Crystal record: Nb6Si3S3TeSe2 (P31m)

This crystal was derived from Nb2CSTe (P3m1) by replacing C by Si, then replacing 66.7% of the Te by Se in an ordered pattern.

Method
The geometry is from r2SCAN+D3(BJ) (VASP, 450 eV cutoff) under symmetry constraints. Single-point runs followed with the hybrid HSEsol (VASP). Values from rev-vdW-DF2 (VASP) follow a separate relaxation.

Computing times, on virtual CPUs of a shared Intel Xeon server
Method | k-points | One run
r2SCAN+D3(BJ) (VASP) | 6×6×4 | not given
r2SCAN+D3(BJ) (GPAW) | 6×6×4 | 8.1 min on 8 CPUs
rev-vdW-DF2 (VASP) | 6×6×4 | not given
SCAN+rVV10 (VASP) | 6×6×4 | not given
HSEsol (VASP) | 6×6×4 | not given
One run is the wall time to compute the 15-atom cell from scratch, at fixed geometry with those k-points, plus any analysis of its bands, orbitals and charges, which differs between methods. HSEsol (VASP) takes its exact exchange from every second k-point along each axis.

The formation energy's elemental references include the S8 molecule. HSEsol tends to make a metal's bands too wide and its moments too large, so a GGA is often nearer to measurement. HSEsol is HSE06's screened hybrid on PBEsol in place of PBE. The density of states is a broadened average over interpolated bands, and can be 20% or more from the value at the Fermi level itself.

Structure
data_Nb6Si3S3TeSe2
_symmetry_space_group_name_H-M 'P31m'
_symmetry_Int_Tables_number 157
_cell_length_a 6.16
_cell_length_b 6.16
_cell_length_c 9.122
_cell_angle_alpha 90
_cell_angle_beta 90
_cell_angle_gamma 120
loop_
_atom_site_label
_atom_site_fract_x
_atom_site_fract_y
_atom_site_fract_z
Si1 0 0.671 0.1231
S1 0 0.3348 0.8035
Nb1 0.3333 0.6667 0.9654
Nb2 0 0 0.9628
Nb3 0 0.3425 0.2771
Se1 0.3333 0.6667 0.4623
Te1 0 0 0.4845

Properties
Method | Formation energy (eV/atom) | Volume per atom (Å³) | Density of states within 0.4 eV of E_F (states/eV per atom)
r2SCAN+D3(BJ) | −0.693 | 19.98 | 0.39
HSEsol | n/a | n/a | 0.29
rev-vdW-DF2 | −0.632 | 20.06 | 0.45

It has no band gap in r2SCAN+D3(BJ), and the states at the Fermi level are mainly Nb d. It has none in HSEsol either.